Relaxed structures: Pb4SnSe4Te

One point defect at a time was put into Pb4SnSe4Te: Sn-on-Se antisite (site 2 of 4); Pb-on-Se antisite (site 2 of 4); Pb vacancy (site 4 of 4). The perfect cell has 30 atoms. Its lattice was held, and the atoms relaxed.

A neutral Sn-on-Se antisite (site 2 of 4) in Pb4SnSe4Te (Cm), 30-atom cell, relaxed in r2SCAN:
30
Lattice="6.5946 -3.8074 0 6.5946 3.8074 0 -2.1982 1.2691 17.9387" pbc="T T T"
Pb 0 0 0.136
Pb 4.399 -0.015 0.129
Pb 8.807 0.005 0.129
Se 4.425 -2.554 1.815
Se 2.194 1.267 1.842
Se 6.594 1.274 1.842
Pb 2.191 -1.265 3.673
Pb 6.617 -1.252 3.673
Pb 4.392 2.51 3.673
Sn 0.002 -0.001 5.424
Se 4.399 0.008 5.427
Se 8.787 -0.007 5.427
Pb 4.4 -2.54 7.18
Pb 2.196 1.3 7.19
Pb 6.567 1.255 7.19
Se 2.175 -1.256 9.036
Se 6.595 -1.271 9.009
Se 4.398 2.539 9.009
Pb 0 0 10.722
Pb 4.38 -0.005 10.732
Pb 8.789 0.017 10.732
Se 4.399 -2.54 12.544
Se 2.188 1.261 12.532
Se 6.597 1.282 12.532
Sn 2.199 -1.27 14.166
Sn 6.6 -1.269 14.164
Sn 4.399 2.533 14.164
Te 0.001 -0.001 16.019
Te 4.4 -0.003 16.029
Te 8.797 -0.001 16.029

A neutral Sn-on-Se antisite (site 2 of 4) in Pb4SnSe4Te (Cm), 30-atom cell, relaxed in PBEsol:
30
Lattice="6.5109 -3.7591 0 6.5109 3.7591 0 -2.1703 1.253 17.7167" pbc="T T T"
Pb 0.004 -0.002 0.136
Pb 4.339 -0.009 0.124
Pb 8.688 0.005 0.124
Se 4.356 -2.515 1.81
Se 2.167 1.254 1.829
Se 6.508 1.256 1.829
Pb 2.177 -1.257 3.623
Pb 6.524 -1.231 3.62
Pb 4.328 2.484 3.62
Sn 0.002 -0.001 5.362
Se 4.342 0.006 5.364
Se 8.677 -0.004 5.364
Pb 4.328 -2.499 7.093
Pb 6.495 1.232 7.106
Pb 2.181 1.278 7.106
Se 6.514 -1.254 8.894
Se 2.159 -1.246 8.914
Se 4.343 2.504 8.894
Pb -0.005 0.003 10.583
Pb 4.333 -0.005 10.599
Pb 8.682 0.009 10.599
Se 4.349 -2.511 12.39
Se 2.159 1.244 12.378
Se 6.513 1.267 12.378
Sn 2.171 -1.253 13.981
Sn 6.517 -1.249 13.979
Sn 4.34 2.498 13.979
Te -0.003 0.002 15.825
Te 4.342 -0.006 15.836
Te 8.687 0.002 15.836

A neutral Pb-on-Se antisite (site 2 of 4) in Pb4SnSe4Te (Cm), 30-atom cell, relaxed in r2SCAN:
30
Lattice="6.5946 -3.8074 0 6.5946 3.8074 0 -2.1982 1.2691 17.9387" pbc="T T T"
Pb -0.004 0.002 0.123
Pb 4.404 -0.017 0.111
Pb 8.811 0.002 0.111
Se 4.421 -2.552 1.819
Se 2.205 1.274 1.842
Se 6.594 1.261 1.842
Pb 2.228 -1.286 3.645
Pb 6.618 -1.205 3.647
Pb 4.353 2.486 3.647
Pb 0.002 -0.001 5.423
Se 4.399 0.006 5.43
Se 8.789 -0.005 5.43
Pb 4.363 -2.519 7.203
Pb 6.563 1.21 7.213
Pb 2.234 1.326 7.213
Se 2.184 -1.261 9.039
Se 6.598 -1.256 9.012
Se 4.386 2.529 9.012
Pb 0.002 -0.001 10.73
Pb 4.375 -0.003 10.748
Pb 8.784 0.02 10.748
Se 4.405 -2.543 12.547
Se 2.182 1.254 12.531
Se 6.6 1.291 12.531
Sn 2.196 -1.268 14.165
Sn 6.598 -1.274 14.161
Sn 4.402 2.538 14.161
Te -0.002 0.001 16.017
Te 4.401 -0.007 16.034
Te 8.801 -0.001 16.034

A neutral Pb-on-Se antisite (site 2 of 4) in Pb4SnSe4Te (Cm), 30-atom cell, relaxed in PBEsol:
30
Lattice="6.5109 -3.7591 0 6.5109 3.7591 0 -2.1703 1.253 17.7167" pbc="T T T"
Pb 0.001 -0.001 0.121
Pb 4.341 -0.012 0.11
Pb 8.692 0.006 0.11
Se 4.356 -2.515 1.804
Se 6.507 1.249 1.822
Se 2.172 1.258 1.822
Pb 2.211 -1.277 3.597
Pb 6.526 -1.188 3.594
Pb 4.291 2.461 3.594
Pb 0.002 -0.001 5.358
Se 4.343 0.007 5.366
Se 8.676 -0.006 5.366
Pb 4.297 -2.481 7.119
Pb 6.492 1.192 7.133
Pb 2.214 1.299 7.133
Se 2.163 -1.249 8.924
Se 6.515 -1.245 8.902
Se 4.335 2.498 8.902
Pb -0.002 0.001 10.595
Pb 4.329 -0.004 10.615
Pb 8.679 0.012 10.615
Se 4.353 -2.513 12.395
Se 2.155 1.239 12.379
Se 6.515 1.273 12.379
Sn 2.171 -1.253 13.98
Sn 6.516 -1.25 13.976
Sn 4.341 2.5 13.976
Te -0.005 0.003 15.818
Te 4.342 -0.007 15.835
Te 8.688 0.002 15.835

A neutral Pb vacancy (site 4 of 4) in Pb4SnSe4Te (Cm), 30-atom cell, relaxed in r2SCAN:
29
Lattice="6.5946 -3.8074 0 6.5946 3.8074 0 -2.1982 1.2691 17.9387" pbc="T T T"
Pb 0 0 0.165
Pb 4.394 0 0.174
Pb 8.791 0.002 0.174
Se 4.377 -2.527 1.796
Se 2.183 1.237 1.787
Se 6.614 1.299 1.787
Pb 2.187 -1.263 3.741
Pb 6.585 -1.277 3.766
Pb 4.399 2.55 3.766
Se -0.016 0.009 5.311
Se 4.395 0.012 5.387
Se 8.782 -0.005 5.387
Pb 4.385 -2.531 7.344
Pb 2.195 1.263 7.349
Pb 6.598 1.275 7.349
Se 2.245 -1.296 8.93
Se 6.586 -1.194 8.946
Se 4.327 2.509 8.946
Pb 4.402 0.003 10.715
Pb 8.793 -0.007 10.715
Se 4.32 -2.494 12.56
Se 6.537 1.019 12.607
Se 2.386 1.444 12.607
Sn 2.231 -1.288 14.107
Sn 6.573 -1.309 14.112
Sn 4.42 2.577 14.112
Te 4.412 0.03 15.877
Te 8.775 -0.028 15.877
Te 0.015 -0.009 16.049

A neutral Pb vacancy (site 4 of 4) in Pb4SnSe4Te (Cm), 30-atom cell, relaxed in PBEsol:
29
Lattice="6.5109 -3.7591 0 6.5109 3.7591 0 -2.1703 1.253 17.7167" pbc="T T T"
Pb -0.01 0.006 0.14
Pb 4.352 0.004 0.154
Pb 8.683 -0.012 0.154
Se 4.331 -2.501 1.81
Se 2.16 1.232 1.806
Se 6.524 1.273 1.806
Pb 6.507 -1.262 3.686
Pb 2.163 -1.249 3.675
Pb 4.347 2.514 3.686
Se -0.007 0.004 5.278
Se 4.341 0.012 5.347
Se 8.671 -0.006 5.347
Pb 4.335 -2.503 7.214
Pb 2.163 1.248 7.223
Pb 6.512 1.261 7.223
Se 2.217 -1.28 8.841
Se 6.502 -1.189 8.845
Se 4.281 2.482 8.845
Pb 4.34 0.006 10.559
Pb 8.676 -0.003 10.559
Se 4.264 -2.462 12.393
Se 6.474 1.067 12.441
Se 2.313 1.378 12.441
Sn 2.178 -1.258 13.92
Sn 6.496 -1.299 13.93
Sn 4.373 2.541 13.93
Te 4.349 0.025 15.73
Te 8.664 -0.02 15.73
Te 0.018 -0.01 15.866
